Relaxed structures: TaPt2S2Se4

One point defect at a time was put into TaPt2S2Se4: Se vacancy (site 1 of 4); S-on-Se antisite (site 2 of 4); Ta-on-Pt antisite (next to 3 S and 3 Se). The perfect cell has 36 atoms. Its lattice was held, and the atoms relaxed.

TaPt2S2Se4 (P3m1), relaxed in rVV10:
{"group": "P3m1", "cell": {"a": 3.665, "c": 16.961}, "sites": [["Pt", "1a", 0, 0, 0.0042], ["Pt", "1a", 0, 0, 0.673], ["S", "1b", "1/3", "2/3", 0.0777], ["S", "1c", "2/3", "1/3", 0.2384], ["Se", "1b", "1/3", "2/3", 0.4171], ["Se", "1b", "1/3", "2/3", 0.7556], ["Se", "1c", "2/3", "1/3", 0.5902], ["Se", "1c", "2/3", "1/3", 0.9229], ["Ta", "1a", 0, 0, 0.3209]]}

A neutral Se vacancy (site 1 of 4) in TaPt2S2Se4 (P3m1), 36-atom cell, relaxed in r2SCAN+D3(BJ):
{"group": "P3m1", "cell": {"a": 7.178, "c": 17.126}, "sites": [["Pt", "1c", "2/3", "1/3", 0.3257], ["Pt", "1c", "2/3", "1/3", 0.9987], ["Pt", "3d", 0.1656, 0.3312, 0.3251], ["Pt", "3d", 0.1667, 0.3334, 0.9974], ["S", "1a", 0, 0, 0.7592], ["S", "1b", "1/3", "2/3", 0.9254], ["S", "3d", 0.3348, 0.1674, 0.9261], ["S", "3d", 0.5003, 0.0006, 0.7587], ["Se", "1a", 0, 0, 0.0763], ["Se", "1b", "1/3", "2/3", 0.2478], ["Se", "1b", "1/3", "2/3", 0.5836], ["Se", "3d", 0.0023, 0.5012, 0.0771], ["Se", "3d", 0.3302, 0.1651, 0.2473], ["Se", "3d", 0.3323, 0.1662, 0.5831], ["Se", "3d", 0.5003, 0.0007, 0.4068], ["Ta", "1c", "2/3", "1/3", 0.6763], ["Ta", "3d", 0.1668, 0.3337, 0.6774]]}

A neutral Se vacancy (site 1 of 4) in TaPt2S2Se4 (P3m1), 36-atom cell, relaxed in rVV10:
{"group": "P3m1", "cell": {"a": 7.331, "c": 16.961}, "sites": [["Pt", "1c", "2/3", "1/3", 0.3252], ["Pt", "1c", "2/3", "1/3", 0.9997], ["Pt", "3d", 0.1661, 0.3321, 0.3242], ["Pt", "3d", 0.1667, 0.3334, 0.9983], ["S", "1a", 0, 0, 0.7605], ["S", "1b", "1/3", "2/3", 0.9244], ["S", "3d", 0.3347, 0.1674, 0.9253], ["S", "3d", 0.5003, 0.0007, 0.7601], ["Se", "1a", 0, 0, 0.0795], ["Se", "1b", "1/3", "2/3", 0.2423], ["Se", "1b", "1/3", "2/3", 0.5815], ["Se", "3d", 0.0003, 0.5001, 0.4085], ["Se", "3d", 0.0028, 0.5014, 0.0804], ["Se", "3d", 0.3301, 0.165, 0.2446], ["Se", "3d", 0.3322, 0.1661, 0.581], ["Ta", "1c", "2/3", "1/3", 0.6765], ["Ta", "3d", 0.167, 0.334, 0.6778]]}

A neutral S-on-Se antisite (site 2 of 4) in TaPt2S2Se4 (P3m1), 36-atom cell, relaxed in r2SCAN+D3(BJ):
{"group": "P3m1", "cell": {"a": 7.178, "c": 17.126}, "sites": [["Pt", "1b", "1/3", "2/3", 0.3299], ["Pt", "1b", "1/3", "2/3", 0.9941], ["Pt", "3d", 0.3332, 0.1666, 0.3291], ["Pt", "3d", 0.3333, 0.1667, 0.9942], ["S", "1a", 0, 0, 0.5926], ["S", "1a", 0, 0, 0.9226], ["S", "1c", "2/3", "1/3", 0.7568], ["S", "3d", 0.1674, 0.3349, 0.7597], ["S", "3d", 0.5, 0.0001, 0.9225], ["Se", "1a", 0, 0, 0.2489], ["Se", "1c", "2/3", "1/3", 0.0732], ["Se", "1c", "2/3", "1/3", 0.4093], ["Se", "3d", 0.0009, 0.5004, 0.2492], ["Se", "3d", 0.166, 0.332, 0.4098], ["Se", "3d", 0.1667, 0.3334, 0.0732], ["Se", "3d", 0.5005, 0.001, 0.5838], ["Ta", "1b", "1/3", "2/3", 0.676], ["Ta", "3d", 0.3252, 0.1626, 0.6775]]}

A neutral S-on-Se antisite (site 2 of 4) in TaPt2S2Se4 (P3m1), 36-atom cell, relaxed in rVV10:
{"group": "P3m1", "cell": {"a": 7.331, "c": 16.961}, "sites": [["Pt", "1b", "1/3", "2/3", 0.3288], ["Pt", "1b", "1/3", "2/3", 0.9954], ["Pt", "3d", 0.3332, 0.1666, 0.3279], ["Pt", "3d", 0.3333, 0.1667, 0.9955], ["S", "1a", 0, 0, 0.5905], ["S", "1a", 0, 0, 0.922], ["S", "1c", "2/3", "1/3", 0.7568], ["S", "3d", 0.1679, 0.3358, 0.7611], ["S", "3d", 0.5, 0.0001, 0.9219], ["Se", "1a", 0, 0, 0.2452], ["Se", "1c", "2/3", "1/3", 0.0768], ["Se", "1c", "2/3", "1/3", 0.4105], ["Se", "3d", 0.001, 0.5005, 0.2456], ["Se", "3d", 0.1658, 0.3317, 0.4111], ["Se", "3d", 0.1667, 0.3333, 0.0768], ["Se", "3d", 0.5008, 0.0016, 0.5819], ["Ta", "1b", "1/3", "2/3", 0.6748], ["Ta", "3d", 0.321, 0.1605, 0.6781]]}

A neutral Ta-on-Pt antisite (next to 3 S and 3 Se) in TaPt2S2Se4 (P3m1), 36-atom cell, relaxed in r2SCAN+D3(BJ):
{"group": "P3m1", "cell": {"a": 7.178, "c": 17.126}, "sites": [["Pt", "1a", 0, 0, 0.3295], ["Pt", "3d", 0.5, 0.0001, 0.3297], ["Pt", "3d", 0.501, 0.002, 0.9979], ["S", "1b", "1/3", "2/3", 0.7567], ["S", "1c", "2/3", "1/3", 0.9255], ["S", "3d", 0.1717, 0.3434, 0.9203], ["S", "3d", 0.3342, 0.1671, 0.7578], ["Se", "1b", "1/3", "2/3", 0.0774], ["Se", "1b", "1/3", "2/3", 0.4103], ["Se", "1c", "2/3", "1/3", 0.2502], ["Se", "1c", "2/3", "1/3", 0.5824], ["Se", "3d", 0.1663, 0.3327, 0.5825], ["Se", "3d", 0.1667, 0.3334, 0.2494], ["Se", "3d", "1/3", "1/6", 0.4097], ["Se", "3d", 0.3352, 0.1676, 0.0798], ["Ta", "1a", 0, 0, 0.6765], ["Ta", "1a", 0, 0, 0.9832], ["Ta", "3d", 0.0003, 0.5002, 0.6758]]}

A neutral Ta-on-Pt antisite (next to 3 S and 3 Se) in TaPt2S2Se4 (P3m1), 36-atom cell, relaxed in rVV10:
{"group": "P3m1", "cell": {"a": 7.331, "c": 16.961}, "sites": [["Pt", "1a", 0, 0, 0.3279], ["Pt", "3d", 0.5001, 0.0002, 0.3282], ["Pt", "3d", 0.5013, 0.0027, 0.0003], ["S", "1b", "1/3", "2/3", 0.7578], ["S", "1c", "2/3", "1/3", 0.9258], ["S", "3d", 0.1706, 0.3412, 0.9201], ["S", "3d", 0.3345, 0.1672, 0.7588], ["Se", "1b", "1/3", "2/3", 0.0818], ["Se", "1b", "1/3", "2/3", 0.4114], ["Se", "1c", "2/3", "1/3", 0.2465], ["Se", "1c", "2/3", "1/3", 0.5801], ["Se", "3d", 0.1664, 0.3327, 0.5802], ["Se", "3d", 0.1667, 0.3334, 0.2454], ["Se", "3d", 0.332, 0.166, 0.0839], ["Se", "3d", 0.3331, 0.1666, 0.4107], ["Ta", "1a", 0, 0, 0.6766], ["Ta", "1a", 0, 0, 0.9815], ["Ta", "3d", 0.0002, 0.5001, 0.676]]}
